Relaxed structures: Nb6C5

Films of Nb6C5 with (110) faces were cut to different thicknesses. Each has the bulk's composition, and bare surfaces. The in-plane lattice was held at the bulk's, and all atoms relaxed.

The (110) surface of Nb6C5 (C2/m), 4.5 Å film, relaxed in PBEsol (GPAW):
11
Lattice="5.4289 0.0001 0 -0.9147 5.3554 0 0 0 16.7596" pbc="T T F"
Nb 3.602 3.197 6.662
C 2.824 1.35 6.899
Nb 0.992 4.754 7.381
C -0.068 2.79 7.598
Nb 4.563 0.79 8.149
C 2.714 4.129 8.38
Nb 1.781 2.112 8.61
C 0.983 0.113 9.162
Nb 4.437 3.504 9.379
C 3.519 1.553 9.861
Nb 1.827 5.061 10.098

The (110) surface of Nb6C5 (C2/m), 9.0 Å film, relaxed in PBEsol (GPAW):
22
Lattice="5.4289 0.0001 0 -0.9147 5.3554 0 0 0 21.2657" pbc="T T F"
Nb 3.609 3.211 6.655
C 2.782 1.383 6.902
Nb 0.93 4.761 7.439
C -0.055 2.772 7.526
Nb 4.513 0.828 8.102
C 2.691 4.13 8.351
Nb 1.76 2.119 8.636
C 0.917 0.138 9.123
Nb 4.399 3.554 9.477
C 3.609 1.518 9.871
Nb 1.815 4.967 10.257
Nb 0.015 0.838 11.009
C 3.649 4.287 11.395
Nb 2.859 2.251 11.789
C 1.827 0.312 12.143
Nb 0.07 3.687 12.63
C 4.567 1.675 12.914
Nb 2.746 4.977 13.164
C 1.884 3.034 13.74
Nb 0.899 1.044 13.827
C 4.477 4.422 14.364
Nb 3.65 2.594 14.611

The (110) surface of Nb6C5 (C2/m), 13.5 Å film, relaxed in PBEsol (GPAW):
33
Lattice="5.4289 0.0001 0 -0.9147 5.3554 0 0 0 25.7718" pbc="T T F"
Nb 3.614 3.202 6.649
C 2.773 1.384 6.913
Nb 0.928 4.758 7.434
C -0.054 2.761 7.529
Nb 4.517 0.823 8.105
C 2.69 4.121 8.339
Nb 1.76 2.119 8.641
C 0.922 0.135 9.115
Nb 4.398 3.548 9.481
C 3.606 1.524 9.881
Nb 1.817 4.982 10.251
Nb 0.011 0.825 11
C 3.628 4.284 11.39
Nb 2.83 2.252 11.823
C 1.832 0.312 12.13
Nb 0.016 3.725 12.596
C 4.544 1.676 12.886
Nb 2.728 4.983 13.176
C 1.827 3.041 13.641
Nb 0.829 1.101 13.949
C 4.545 4.424 14.382
Nb 3.648 2.527 14.772
Nb 0.928 3.726 15.521
C 0.052 1.828 15.891
Nb 3.775 5.16 16.29
C 2.737 3.217 16.657
Nb 1.899 1.233 17.131
C 0.055 4.586 17.433
Nb 4.571 2.53 17.667
C 3.713 0.591 18.243
Nb 1.816 3.95 18.338
C 0.886 1.969 18.859
Nb 0.045 0.151 19.122
